Relaxed structures: Sc2In3AlN6

Biaxial strain was applied to Sc2In3AlN6 in the (0001) plane. Positive strain is tensile. The atoms and the rest of the lattice relaxed, so that the only stress is the imposed one.

Sc2In3AlN6 (P3m1), relaxed in HSE06 (VASP):
{"group": "P3m1", "cell": {"a": 3.186, "c": 15.59}, "sites": [["Al", "1b", "1/3", "2/3", 0.1683], ["In", "1a", 0, 0, 0.0079], ["In", "1c", "2/3", "1/3", 0.3288], ["In", "1c", "2/3", "1/3", 0.833], ["N", "1a", 0, 0, 0.2388], ["N", "1a", 0, 0, 0.7451], ["N", "1b", "1/3", "2/3", 0.4168], ["N", "1b", "1/3", "2/3", 0.9205], ["N", "1c", "2/3", "1/3", 0.0979], ["N", "1c", "2/3", "1/3", 0.581], ["Sc", "1a", 0, 0, 0.4974], ["Sc", "1b", "1/3", "2/3", 0.6645]]}

Sc2In3AlN6 (P3m1), +1.2% biaxial strain in the (0001) plane, relaxed in HSE06 (VASP):
{"group": "P3m1", "cell": {"a": 3.224, "c": 15.505}, "sites": [["Al", "1b", "1/3", "2/3", 0.1682], ["In", "1a", 0, 0, 0.0077], ["In", "1c", "2/3", "1/3", 0.3289], ["In", "1c", "2/3", "1/3", 0.833], ["N", "1a", 0, 0, 0.239], ["N", "1a", 0, 0, 0.7451], ["N", "1b", "1/3", "2/3", 0.4169], ["N", "1b", "1/3", "2/3", 0.9204], ["N", "1c", "2/3", "1/3", 0.0977], ["N", "1c", "2/3", "1/3", 0.581], ["Sc", "1a", 0, 0, 0.4974], ["Sc", "1b", "1/3", "2/3", 0.6646]]}

Sc2In3AlN6 (P3m1), +1.2% biaxial strain in the (0001) plane, relaxed in PBEsol (Quantum ESPRESSO):
{"group": "P3m1", "cell": {"a": 3.219, "c": 15.464}, "sites": [["Al", "1b", "1/3", "2/3", 0.1686], ["In", "1a", 0, 0, 0.0073], ["In", "1c", "2/3", "1/3", 0.3302], ["In", "1c", "2/3", "1/3", 0.8318], ["N", "1a", 0, 0, 0.2395], ["N", "1a", 0, 0, 0.7437], ["N", "1b", "1/3", "2/3", 0.4184], ["N", "1b", "1/3", "2/3", 0.9195], ["N", "1c", "2/3", "1/3", 0.098], ["N", "1c", "2/3", "1/3", 0.5811], ["Sc", "1a", 0, 0, 0.498], ["Sc", "1b", "1/3", "2/3", 0.6641]]}

Sc2In3AlN6 (P3m1), +1.2% biaxial strain in the (0001) plane, relaxed in r2SCAN (VASP):
{"group": "P3m1", "cell": {"a": 3.235, "c": 15.567}, "sites": [["Al", "1b", "1/3", "2/3", 0.1683], ["In", "1a", 0, 0, 0.0077], ["In", "1c", "2/3", "1/3", 0.3291], ["In", "1c", "2/3", "1/3", 0.8328], ["N", "1a", 0, 0, 0.2387], ["N", "1a", 0, 0, 0.7449], ["N", "1b", "1/3", "2/3", 0.4171], ["N", "1b", "1/3", "2/3", 0.9203], ["N", "1c", "2/3", "1/3", 0.0982], ["N", "1c", "2/3", "1/3", 0.581], ["Sc", "1a", 0, 0, 0.4975], ["Sc", "1b", "1/3", "2/3", 0.6644]]}

Sc2In3AlN6 (P3m1), +2.4% biaxial strain in the (0001) plane, relaxed in HSE06 (VASP):
{"group": "P3m1", "cell": {"a": 3.262, "c": 15.421}, "sites": [["Al", "1b", "1/3", "2/3", 0.1682], ["In", "1a", 0, 0, 0.0076], ["In", "1c", "2/3", "1/3", 0.329], ["In", "1c", "2/3", "1/3", 0.833], ["N", "1a", 0, 0, 0.2392], ["N", "1a", 0, 0, 0.7452], ["N", "1b", "1/3", "2/3", 0.4169], ["N", "1b", "1/3", "2/3", 0.9203], ["N", "1c", "2/3", "1/3", 0.0975], ["N", "1c", "2/3", "1/3", 0.5811], ["Sc", "1a", 0, 0, 0.4974], ["Sc", "1b", "1/3", "2/3", 0.6647]]}

Sc2In3AlN6 (P3m1), +2.4% biaxial strain in the (0001) plane, relaxed in PBEsol (Quantum ESPRESSO):
{"group": "P3m1", "cell": {"a": 3.258, "c": 15.374}, "sites": [["Al", "1b", "1/3", "2/3", 0.1686], ["In", "1a", 0, 0, 0.0071], ["In", "1c", "2/3", "1/3", 0.3303], ["In", "1c", "2/3", "1/3", 0.8317], ["N", "1a", 0, 0, 0.2396], ["N", "1a", 0, 0, 0.7436], ["N", "1b", "1/3", "2/3", 0.4185], ["N", "1b", "1/3", "2/3", 0.9194], ["N", "1c", "2/3", "1/3", 0.0979], ["N", "1c", "2/3", "1/3", 0.5811], ["Sc", "1a", 0, 0, 0.4979], ["Sc", "1b", "1/3", "2/3", 0.6642]]}

Sc2In3AlN6 (P3m1), +2.4% biaxial strain in the (0001) plane, relaxed in r2SCAN (VASP):
{"group": "P3m1", "cell": {"a": 3.273, "c": 15.482}, "sites": [["Al", "1b", "1/3", "2/3", 0.1683], ["In", "1a", 0, 0, 0.0076], ["In", "1c", "2/3", "1/3", 0.3292], ["In", "1c", "2/3", "1/3", 0.8327], ["N", "1a", 0, 0, 0.2389], ["N", "1a", 0, 0, 0.7449], ["N", "1b", "1/3", "2/3", 0.4172], ["N", "1b", "1/3", "2/3", 0.9202], ["N", "1c", "2/3", "1/3", 0.098], ["N", "1c", "2/3", "1/3", 0.581], ["Sc", "1a", 0, 0, 0.4975], ["Sc", "1b", "1/3", "2/3", 0.6645]]}

Sc2In3AlN6 (P3m1), +3.6% biaxial strain in the (0001) plane, relaxed in HSE06 (VASP):
{"group": "P3m1", "cell": {"a": 3.301, "c": 15.338}, "sites": [["Al", "1b", "1/3", "2/3", 0.1682], ["In", "1a", 0, 0, 0.0075], ["In", "1c", "2/3", "1/3", 0.3291], ["In", "1c", "2/3", "1/3", 0.8329], ["N", "1a", 0, 0, 0.2394], ["N", "1a", 0, 0, 0.7452], ["N", "1b", "1/3", "2/3", 0.417], ["N", "1b", "1/3", "2/3", 0.9202], ["N", "1c", "2/3", "1/3", 0.0973], ["N", "1c", "2/3", "1/3", 0.5811], ["Sc", "1a", 0, 0, 0.4973], ["Sc", "1b", "1/3", "2/3", 0.6648]]}

Sc2In3AlN6 (P3m1), +3.6% biaxial strain in the (0001) plane, relaxed in PBEsol (Quantum ESPRESSO):
{"group": "P3m1", "cell": {"a": 3.296, "c": 15.284}, "sites": [["Al", "1b", "1/3", "2/3", 0.1686], ["In", "1a", 0, 0, 0.007], ["In", "1c", "2/3", "1/3", 0.3304], ["In", "1c", "2/3", "1/3", 0.8316], ["N", "1a", 0, 0, 0.2398], ["N", "1a", 0, 0, 0.7436], ["N", "1b", "1/3", "2/3", 0.4187], ["N", "1b", "1/3", "2/3", 0.9193], ["N", "1c", "2/3", "1/3", 0.0977], ["N", "1c", "2/3", "1/3", 0.5811], ["Sc", "1a", 0, 0, 0.4979], ["Sc", "1b", "1/3", "2/3", 0.6642]]}

Sc2In3AlN6 (P3m1), +3.6% biaxial strain in the (0001) plane, relaxed in r2SCAN (VASP):
{"group": "P3m1", "cell": {"a": 3.312, "c": 15.399}, "sites": [["Al", "1b", "1/3", "2/3", 0.1683], ["In", "1a", 0, 0, 0.0074], ["In", "1c", "2/3", "1/3", 0.3294], ["In", "1c", "2/3", "1/3", 0.8327], ["N", "1a", 0, 0, 0.2391], ["N", "1a", 0, 0, 0.7449], ["N", "1b", "1/3", "2/3", 0.4173], ["N", "1b", "1/3", "2/3", 0.92], ["N", "1c", "2/3", "1/3", 0.0978], ["N", "1c", "2/3", "1/3", 0.5811], ["Sc", "1a", 0, 0, 0.4975], ["Sc", "1b", "1/3", "2/3", 0.6646]]}

Sc2In3AlN6 (P3m1), +3.6% biaxial strain in the (0001) plane, other dimensions held, relaxed in HSE06 (VASP):
{"group": "P3m1", "cell": {"a": 3.301, "c": 15.59}, "sites": [["Al", "1b", "1/3", "2/3", 0.1682], ["In", "1a", 0, 0, 0.0074], ["In", "1c", "2/3", "1/3", 0.3292], ["In", "1c", "2/3", "1/3", 0.8329], ["N", "1a", 0, 0, 0.2394], ["N", "1a", 0, 0, 0.7451], ["N", "1b", "1/3", "2/3", 0.4171], ["N", "1b", "1/3", "2/3", 0.9202], ["N", "1c", "2/3", "1/3", 0.0972], ["N", "1c", "2/3", "1/3", 0.5811], ["Sc", "1a", 0, 0, 0.4975], ["Sc", "1b", "1/3", "2/3", 0.6647]]}

Sc2In3AlN6 (P3m1), +3.6% biaxial strain in the (0001) plane, other dimensions held, relaxed in PBEsol (Quantum ESPRESSO):
{"group": "P3m1", "cell": {"a": 3.296, "c": 15.554}, "sites": [["Al", "1b", "1/3", "2/3", 0.1685], ["In", "1a", 0, 0, 0.0069], ["In", "1c", "2/3", "1/3", 0.3305], ["In", "1c", "2/3", "1/3", 0.8316], ["N", "1a", 0, 0, 0.2398], ["N", "1a", 0, 0, 0.7435], ["N", "1b", "1/3", "2/3", 0.4188], ["N", "1b", "1/3", "2/3", 0.9192], ["N", "1c", "2/3", "1/3", 0.0977], ["N", "1c", "2/3", "1/3", 0.5812], ["Sc", "1a", 0, 0, 0.4981], ["Sc", "1b", "1/3", "2/3", 0.6642]]}

Sc2In3AlN6 (P3m1), +3.6% biaxial strain in the (0001) plane, other dimensions held, relaxed in r2SCAN (VASP):
{"group": "P3m1", "cell": {"a": 3.312, "c": 15.652}, "sites": [["Al", "1b", "1/3", "2/3", 0.1683], ["In", "1a", 0, 0, 0.0073], ["In", "1c", "2/3", "1/3", 0.3294], ["In", "1c", "2/3", "1/3", 0.8326], ["N", "1a", 0, 0, 0.2391], ["N", "1a", 0, 0, 0.7448], ["N", "1b", "1/3", "2/3", 0.4174], ["N", "1b", "1/3", "2/3", 0.92], ["N", "1c", "2/3", "1/3", 0.0978], ["N", "1c", "2/3", "1/3", 0.5811], ["Sc", "1a", 0, 0, 0.4976], ["Sc", "1b", "1/3", "2/3", 0.6645]]}
